B7N2P3As2 (Imm2)

B7N2P3As2 was built from Ga7N2P3As2 (Imm2; itself made from GaP by substitution) by replacing Ga by Al, then replacing Al by B.

We optimised the atoms and lattice with plane-wave PBEsol in VASP, keeping the symmetry. We then ran SCAN (VASP) on the result. For comparison we relaxed it with the machine-learned potential PET-OMat-S.

Computing times, on virtual CPUs of a shared server
Method | k-points | One run
PBEsol (VASP) | 8×8×8 | 3.3 min on 1 CPU
SCAN (VASP) | 8×8×8 | 7.8 min on 2 CPUs
PET-OMat-S | n/a | under 1 s on 1 CPU
One run is the wall time to compute the 14-atom cell from scratch, at fixed geometry with those k-points, plus any analysis of its bands, orbitals and charges, which differs between methods.

The formation energy's elemental references include orthorhombic P.

The crystal is orthorhombic (Imm2). Its primitive cell in extended XYZ format, in Å:
14
Lattice="0 0 -3.0859 0 3.0799 0 15.2844 -1.54 -1.543" pbc="T T T"
N 7.681 1.54 -3.086
N 11.884 1.54 -3.086
P 3.389 1.54 -3.086
P 5.68 0 -1.543
P 1.091 0 -1.543
B 15.246 1.54 -1.543
B 2.242 1.54 -1.543
B 4.539 0 -3.086
B 6.842 1.54 -1.543
B 8.51 0 -3.086
B 11.052 1.54 -1.543
B 12.711 0 -3.086
As 9.781 0 -1.543
As 13.984 0 -1.543

Method | Band gap (eV) | Formation energy (eV/atom) | Volume per atom (Å³) | Bulk modulus (GPa)
PBEsol | 0.02 | −0.149 | 10.38 | 186
PET-OMat-S | n/a | −0.103 | 10.59 | 170
SCAN | 0.33 | n/a | n/a | n/a

The PBEsol gap is so narrow that the bands may be crossed or inverted.

At 0 K, PBEsol finds no imaginary vibration at the zone centre.